Relaxed structures: Ge7Si

The amount of Sb in Ge7Si was varied, by putting it in place of one Ge atom (site 3 of 5) in cells of 32 and 16 atoms. In each cell the atoms and the lattice relaxed.

Sb substituting for Ge (site 3 of 5) in Ge7Si (C2/m), 3.57% Sb, relaxed in PBEsol (GPAW):
32
Lattice="0 8.0819 0 -5.6855 -4.0409 8.057 5.6876 -4.0409 8.0585" pbc="T T T"
Ge 0.602 1.897 3.011
Sb 2.133 4.041 3.024
Ge 0.602 6.185 3.011
Ge -2.138 4.041 5.03
Ge -0.735 -2.012 5.078
Ge -2.171 0 5.069
Ge 3.555 0 5.054
Ge -0.735 2.012 5.078
Ge 3.648 4.041 5.202
Si -3.571 0 7.038
Ge -4.939 -1.992 7.069
Ge 0.747 -2.049 7.051
Ge 2.148 0 7.09
Ge -4.939 1.992 7.069
Ge 0.747 2.049 7.051
Ge -3.537 4.041 7.075
Si 2.116 4.041 7.069
Ge -2.04 0 8.903
Si -2.13 -4.041 9.045
Ge 3.516 -4.041 9.035
Ge 4.92 -1.996 9.023
Ge 4.92 1.996 9.023
Ge -0.704 -2.083 9.051
Si 3.548 0 9.068
Ge -0.704 2.083 9.051
Ge -3.506 -4.041 11.045
Ge 2.147 0 11.045
Ge 2.125 -4.041 11.08
Ge 0.717 -2.018 11.069
Ge 0.717 2.018 11.069
Ge -0.671 -6.031 13.108
Ge -0.671 -2.051 13.108

Sb substituting for Ge (site 3 of 5) in Ge7Si (C2/m), 7.14% Sb, relaxed in PBEsol (GPAW):
16
Lattice="5.6562 4.018 0.0014 5.6562 -4.018 0.0014 -0.002 0 -8.2439" pbc="T T T"
Ge 9.24 0 -7.395
Ge 4.935 -1.954 -7.26
Ge 4.935 1.954 -7.26
Si 3.507 0 -7.227
Ge 6.243 -2.131 -5.162
Ge 2.183 0 -5.189
Ge 6.243 2.131 -5.162
Sb 7.809 0 -5.148
Ge 3.507 0 -3.081
Ge 4.97 -1.986 -3.042
Ge 4.97 1.986 -3.042
Ge 9.244 0 -2.901
Ge 6.391 -1.986 -1.019
Ge 2.157 0 -0.996
Si 7.756 0 -1.025
Ge 6.391 1.986 -1.019
